Relaxed structures: Sc3Ir2Sn

Films of Sc3Ir2Sn were cut with (110) or (101) faces. Each has the bulk's composition, and bare surfaces. Indices refer to the conventional cell of the ordered crystal (P4/mmm). The in-plane lattice was held at the bulk's, and all atoms relaxed.

Sc3Ir2Sn (P4/mmm), relaxed in r2SCAN+D3(BJ)-ATM:
{"group": "P4/mmm", "cell": {"a": 3.124, "c": 11.43}, "sites": [["Ir", "2h", 0.5, 0.5, 0.1498], ["Sc", "1a", 0, 0, 0], ["Sc", "2g", 0, 0, 0.293], ["Sn", "1d", 0.5, 0.5, 0.5]]}

The (110) surface of Sc3Ir2Sn (P4/mmm), 8.8 Å film, relaxed in r2SCAN:
24
Lattice="11.4876 0 0 0 4.4325 0 0 0 19.5968" pbc="T T F"
Sc 0 2.216 6.329
Sn 5.744 0 6.443
Sc 3.184 2.216 6.351
Sc 8.303 2.216 6.351
Ir 1.676 0 6.645
Ir 9.811 0 6.645
Sn 5.744 2.216 8.522
Sc 0 0 8.676
Sc 3.342 0 8.663
Sc 8.146 0 8.663
Ir 1.722 2.216 8.689
Ir 9.766 2.216 8.689
Ir 1.722 0 10.908
Ir 9.766 0 10.908
Sc 0 2.216 10.921
Sc 3.342 2.216 10.934
Sc 8.146 2.216 10.934
Sn 5.744 0 11.075
Ir 1.676 2.216 12.952
Ir 9.811 2.216 12.952
Sc 3.184 0 13.246
Sc 8.303 0 13.246
Sn 5.744 2.216 13.154
Sc 0 0 13.268

The (110) surface of Sc3Ir2Sn (P4/mmm), 8.8 Å film, relaxed in PBEsol:
24
Lattice="11.3498 0 0 0 4.3978 0 0 0 19.5968" pbc="T T F"
Sc 0 2.199 6.352
Sc 3.168 2.199 6.376
Sc 8.182 2.199 6.376
Sn 5.675 0 6.47
Ir 1.66 0 6.665
Ir 9.689 0 6.665
Sn 5.675 2.199 8.562
Sc 0 0 8.688
Sc 3.321 0 8.674
Sc 8.029 0 8.674
Ir 1.705 2.199 8.692
Ir 9.645 2.199 8.692
Ir 1.705 0 10.905
Ir 9.645 0 10.905
Sc 0 2.199 10.909
Sc 3.321 2.199 10.923
Sc 8.029 2.199 10.923
Sn 5.675 0 11.035
Ir 1.66 2.199 12.932
Ir 9.689 2.199 12.932
Sn 5.675 2.199 13.127
Sc 0 0 13.245
Sc 3.168 0 13.221
Sc 8.182 0 13.221

The (110) surface of Sc3Ir2Sn (P4/mmm), 8.8 Å film, relaxed in r2SCAN+D3(BJ)-ATM:
24
Lattice="11.4299 0 0 0 4.4179 0 0 0 19.5968" pbc="T T F"
Sc 0 2.209 6.328
Sc 3.182 2.209 6.357
Sc 8.248 2.209 6.357
Sn 5.715 0 6.456
Ir 1.672 0 6.648
Ir 9.758 0 6.648
Sn 5.715 2.209 8.537
Sc 0 0 8.678
Sc 3.334 0 8.669
Sc 8.096 0 8.669
Ir 1.713 2.209 8.692
Ir 9.717 2.209 8.692
Ir 1.713 0 10.905
Ir 9.717 0 10.905
Sc 0 2.209 10.918
Sc 3.334 2.209 10.928
Sc 8.096 2.209 10.928
Sn 5.715 0 11.06
Ir 1.672 2.209 12.949
Ir 9.758 2.209 12.949
Sn 5.715 2.209 13.141
Sc 3.182 0 13.24
Sc 8.248 0 13.24
Sc 0 0 13.268

The (101) surface of Sc3Ir2Sn (P4/mmm), 9.0 Å film, relaxed in r2SCAN:
18
Lattice="11.9075 0 0 0 3.1343 0 0 0 21.0981" pbc="T T F"
Ir 0.972 1.567 6.596
Sc 7.6 0 6.962
Sc 10.973 0 7.426
Sn 5.025 1.567 7.48
Sc 2.349 0 8.121
Ir 8.934 1.567 8.6
Ir 0.329 1.567 9.397
Sc 6.968 0 9.897
Sc 10.245 0 10.549
Sn 4.291 1.567 10.549
Sc 1.613 0 11.201
Ir 8.253 1.567 11.701
Ir 11.555 1.567 12.498
Sc 6.233 0 12.977
Sn 3.557 1.567 13.618
Sc 9.517 0 13.672
Sc 0.981 0 14.136
Ir 7.61 1.567 14.502

The (101) surface of Sc3Ir2Sn (P4/mmm), 9.0 Å film, relaxed in PBEsol:
18
Lattice="11.7681 0 0 0 3.1097 0 0 0 21.0981" pbc="T T F"
Ir 1.012 1.555 6.645
Sc 7.544 0 6.955
Sc 10.872 0 7.437
Sn 4.995 1.555 7.498
Sc 2.363 0 8.174
Ir 8.848 1.555 8.613
Ir 0.335 1.555 9.415
Sc 6.888 0 9.872
Sc 10.125 0 10.549
Sn 4.241 1.555 10.549
Sc 1.594 0 11.226
Ir 8.146 1.555 11.683
Ir 11.401 1.555 12.485
Sc 6.118 0 12.924
Sn 3.486 1.555 13.6
Sc 9.377 0 13.661
Sc 0.937 0 14.143
Ir 7.469 1.555 14.453

The (101) surface of Sc3Ir2Sn (P4/mmm), 9.0 Å film, relaxed in r2SCAN+D3(BJ)-ATM:
18
Lattice="11.8491 0 0 0 3.1239 0 0 0 21.0981" pbc="T T F"
Ir 0.99 1.562 6.609
Sc 7.571 0 6.957
Sc 10.93 0 7.429
Sn 5.005 1.562 7.486
Sc 2.353 0 8.146
Ir 8.897 1.562 8.602
Ir 0.332 1.562 9.406
Sc 6.93 0 9.885
Sc 10.194 0 10.549
Sn 4.27 1.562 10.549
Sc 1.61 0 11.213
Ir 8.207 1.562 11.692
Ir 11.492 1.562 12.496
Sc 6.186 0 12.952
Sn 3.535 1.562 13.612
Sc 9.459 0 13.669
Sc 0.969 0 14.141
Ir 7.55 1.562 14.489
